RuTiSi4 (R-3m)

This crystal was modelled from RuCoSi4 (R-3m; itself made from CoSi2 by substitution) by replacing Co by Ti.

Structure relaxed by PBEsol in the program GPAW. Relaxed separately: the machine-learned potential MACE-MPA-0.

Computing times, on virtual CPUs of a shared server
Method | k-points | One run
PBEsol (GPAW) | 12×12×12 | 7.2 min on 8 CPUs
MACE-MPA-0 | n/a | 3.6 s on 1 CPU
One run is the wall time to compute the 6-atom cell from scratch, at fixed geometry with those k-points, plus any analysis of its bands, orbitals and charges, which differs between methods.

A machine-learned potential finds that this structure, once disturbed, distorts and gains at least 36 meV per atom. The density of states is a broadened average over interpolated bands, and can be 20% or more from the value at the Fermi level itself.

Formation energy (eV/atom): PBEsol gives −0.380, MACE-MPA-0 gives −0.310
Volume per atom (Å³): PBEsol gives 15.34, MACE-MPA-0 gives 15.34
Bulk modulus (GPa): MACE-MPA-0 gives 108
Density of states at E_F (states/eV per atom): PBEsol gives 0.38

It has no band gap in PBEsol, and the states at the Fermi level are mainly Ru d and Ti d.

At 0 K, MACE-MPA-0 finds it unstable, with imaginary vibration in a supercell of 24 atoms (down to 173i cm⁻¹).

The crystal is trigonal (R-3m). Its primitive cell in JSON:
{"lattice_angstrom": [[-3.6568, 0.0, 0.0], [1.8284, -3.1669, 0.0], [1.8284, 1.0556, 7.9498]], "species": ["Si", "Si", "Si", "Si", "Ti", "Ru"], "fractional": [[0.2294, 0.1147, 0.3441], [0.7934, 0.3967, 0.1902], [0.2066, 0.6033, 0.8098], [0.7706, 0.8853, 0.6559], [0.0, 0.0, 0.0], [0.0, 0.5, 0.5]]}